Magnetic moments of Eu3Ir4In4 (I-43m)

The starting structure is that of Eu3Ni4Ga4 (I-43m), with Ni replaced by Ir, and Ga replaced by In.

Method
VASP relaxed the atoms and the lattice in PBE+U, with PBE PAW potentials (In_d, Eu, Ir), a 520 eV cutoff, Gaussian smearing of 0.1 eV, U = 6 eV on Eu f and 5×5×5 k-points along the computed cell's own vectors. The spins are collinear and spin–orbit coupling is left out, so no moment has an orbital part. An atom's moment is the part within a sphere round it, so the atoms' moments needn't add up to the cell's. In a test, a search of spin orders like the one below ended with antiparallel spins for three in four known antiferromagnets, and with parallel ones for seven in eight ferromagnets.

Computing times, on virtual CPUs of a shared Intel Xeon server
Method | k-points | Work | Runs | Total CPU time
PBE+U (VASP) | 5×5×5 | 1 cell of 11 atoms, relaxed | 6 | 55 h
A total includes any relaxation, mostly from another method's geometry, and further runs for band edges, spin states, other properties or references, whose cells and meshes can differ.

The PBE+U formation energy is against the pure elements, each relaxed by the same method, and has no fitted corrections. In a test on known compounds, such values lay typically 0.05 eV per atom from measured enthalpies, and over 0.18 in one case of ten. It doesn't show whether the crystal is stable against other compounds.

Structure
The crystal is cubic (I-43m). Its 11-atom cell in JSON:
{"lattice_angstrom": [[-4.0972, 4.0972, 4.0972], [4.0972, -4.0972, 4.0972], [4.0972, 4.0972, -4.0972]], "species": ["In", "In", "In", "In", "Eu", "Eu", "Eu", "Ir", "Ir", "Ir", "Ir"], "fractional": [[0.0, 0.0, 0.5989], [0.4011, 0.4011, 0.4011], [0.0, 0.5989, 0.0], [0.5989, 0.0, 0.0], [0.5, 0.0, 0.5], [0.0, 0.5, 0.5], [0.5, 0.5, 0.0], [0.0, 0.0, 0.2337], [0.7663, 0.7663, 0.7663], [0.2337, 0.0, 0.0], [0.0, 0.2337, 0.0]]}

Spin moments in μB, in the same order of atoms:
PBE+U: 0.01 0.01 0.01 0.01 6.75 6.75 6.75 −0.03 −0.03 −0.03 −0.03

Results
Net spin moment of the 11-atom cell: PBE+U gives 21.44 μB
Formation energy: PBE+U gives −0.337 eV/atom
Volume: PBE+U gives 25.01 Å³ per atom

In PBE+U the state given has parallel spins, and no gap or one of under 0.1 eV. Its spins started with sizes of 7 μB on Eu. The crystal was first relaxed from a start with parallel spins, and two other patterns of signs were then tried at that geometry. The first state is the one given. The nearest other had antiparallel spins that cancel, and lay within 1 meV per atom of Eu of it, above or below. So small a difference leaves the true order open. The relaxation kept the symmetry of the atoms and their starting spins. Any distortions of under 0.02 Å were then averaged out.